In2AlGaSe6 (P1)

In2AlGaSe6 was modelled from InGaS3 (Cc; itself made from Ga2S3 by substitution) by replacing 50% of the Ga by Al in an ordered pattern, then replacing S by Se.

Method
We optimised the atoms and lattice with plane-wave PBEsol in VASP. We then ran the hybrid PBE0@PBE (GPAW) on the result. For comparison we relaxed it with the machine-learned potential MACE-MPA-0.

Computing times, on virtual CPUs of a shared server
Method | k-points | One run
PBEsol (VASP) | 5×5×4 | not given
mBJ (VASP) | 5×5×4 | not given
PBE0@PBE (GPAW) | 3×3×2 | 3.4 min on 4 CPUs
MACE-MPA-0 | n/a | under 1 s on 1 CPU
One run is the wall time to compute the 10-atom cell from scratch, at fixed geometry with those k-points, plus any analysis of its bands, orbitals and charges, which differs between methods.

Structure
The crystal is triclinic (P1). Its primitive cell in POSCAR format:
In2AlGaSe6
1.0
3.0828 -2.3077 -5.7472
3.097 -6.1932 -0.0073
-7.5233 -0.0372 -0.0237
Se Al Ga In
6 1 1 2
Direct
0.7704 0.5689 0.4944
0.5685 0.7712 0.997
0.4002 0.2136 0.4688
0.2136 0.3961 0.9672
0.9359 0.079 0.0435
0.0758 0.9349 0.5396
0.7313 0.8675 0.3763
0.869 0.7325 0.8764
0.3533 0.5599 0.3685
0.56 0.3543 0.8703

Stability
At 0 K, MACE-MPA-0 finds no imaginary vibration in a supercell of 80 atoms.

Properties
Property | Method and value
Band gap (eV) | PBEsol gives 0.77, PBE0@PBE gives 2.38
Formation energy (eV/atom) | PBEsol gives −0.574, MACE-MPA-0 gives −0.626
Volume per atom (Å³) | PBEsol gives 26.86, MACE-MPA-0 gives 28.93
Bulk modulus (GPa) | MACE-MPA-0 gives 23
Harmonic-mean electron mass (m_e) | PBEsol gives 0.140
Harmonic-mean hole mass (m_e) | PBEsol gives 0.40

In PBEsol the gap is direct; the valence edge is mainly Se p; the conduction edge is mainly Se p, Se s and In s. mBJ in the program VASP disagrees on the harmonic-mean electron mass, giving 0.243 m_e.